Relaxed structures: AlB7N8

A uniaxial stress strained AlB7N8 along [100]. Positive strain is tensile. Indices refer to the conventional cell of the ordered crystal (Cmm2). On the hexagonal axes of the simpler crystal in which B and Al aren't told apart, [100] is of the type <11-20>. The atoms and the rest of the lattice relaxed, so that the only stress is the imposed one.

AlB7N8 (Cmm2), unstable to distortion according to a learned potential, relaxed in PBE+D3(BJ) (VASP):
{"group": "Cmm2", "cell": {"a": 5.187, "b": 12.942, "c": 4.479}, "sites": [["Al", "2b", 0, 0.5, 0.5026], ["B", "2a", 0, 0, 0.4904], ["B", "4c", 0.25, 0.25, 0.3352], ["B", "4d", 0.2388, 0, 0.9984], ["B", "4e", 0, 0.2498, 0.8364], ["N", "2a", 0, 0, 0.8175], ["N", "2b", 0, 0.5, 0.8828], ["N", "4c", 0.25, 0.25, 0.6691], ["N", "4d", 0.2194, 0, 0.3116], ["N", "4e", 0, 0.2506, 0.1693]]}

AlB7N8 (Cmm2), -0.5% uniaxial strain along [100], relaxed in PBE+D3(BJ) (VASP):
{"group": "Cmm2", "cell": {"a": 5.161, "b": 12.94, "c": 4.486}, "sites": [["Al", "2b", 0, 0.5, 0.5052], ["B", "2a", 0, 0, 0.4919], ["B", "4c", 0.25, 0.25, 0.3338], ["B", "4d", 0.2387, 0, 0], ["B", "4e", 0, 0.2498, 0.835], ["N", "2a", 0, 0, 0.8187], ["N", "2b", 0, 0.5, 0.8843], ["N", "4c", 0.25, 0.25, 0.6675], ["N", "4d", 0.2197, 0, 0.3126], ["N", "4e", 0, 0.2505, 0.1677]]}

AlB7N8 (Cmm2), -1% uniaxial strain along [100], relaxed in PBE+D3(BJ) (VASP):
{"group": "Cmm2", "cell": {"a": 5.135, "b": 12.939, "c": 4.492}, "sites": [["Al", "2b", 0, 0.5, 0.5097], ["B", "2a", 0, 0, 0.4952], ["B", "4c", 0.25, 0.25, 0.3306], ["B", "4d", 0.2386, 0, 0.0035], ["B", "4e", 0, 0.2498, 0.8318], ["N", "2a", 0, 0, 0.8216], ["N", "2b", 0, 0.5, 0.8875], ["N", "4c", 0.25, 0.25, 0.6641], ["N", "4d", 0.22, 0, 0.3155], ["N", "4e", 0, 0.2504, 0.1642]]}

AlB7N8 (Cmm2), -1.5% uniaxial strain along [100], relaxed in PBE+D3(BJ) (VASP):
{"group": "Cmm2", "cell": {"a": 5.109, "b": 12.942, "c": 4.499}, "sites": [["Al", "2b", 0, 0.5, 0.5131], ["B", "2a", 0, 0, 0.4974], ["B", "4c", 0.25, 0.25, 0.3284], ["B", "4d", 0.2385, 0, 0.006], ["B", "4e", 0, 0.2497, 0.8297], ["N", "2a", 0, 0, 0.8234], ["N", "2b", 0, 0.5, 0.8897], ["N", "4c", 0.25, 0.25, 0.6617], ["N", "4d", 0.2203, 0, 0.3173], ["N", "4e", 0, 0.2504, 0.1618]]}

AlB7N8 (Cmm2), -1.5% uniaxial strain along [100], other dimensions held, relaxed in PBE+D3(BJ) (VASP):
{"group": "Cmm2", "cell": {"a": 5.109, "b": 12.941, "c": 4.479}, "sites": [["Al", "2b", 0, 0.5, 0.5112], ["B", "2a", 0, 0, 0.4964], ["B", "4c", 0.25, 0.25, 0.3296], ["B", "4d", 0.2386, 0, 0.0045], ["B", "4e", 0, 0.2497, 0.8308], ["N", "2a", 0, 0, 0.8225], ["N", "2b", 0, 0.5, 0.8887], ["N", "4c", 0.25, 0.25, 0.6629], ["N", "4d", 0.2201, 0, 0.3163], ["N", "4e", 0, 0.2504, 0.1631]]}
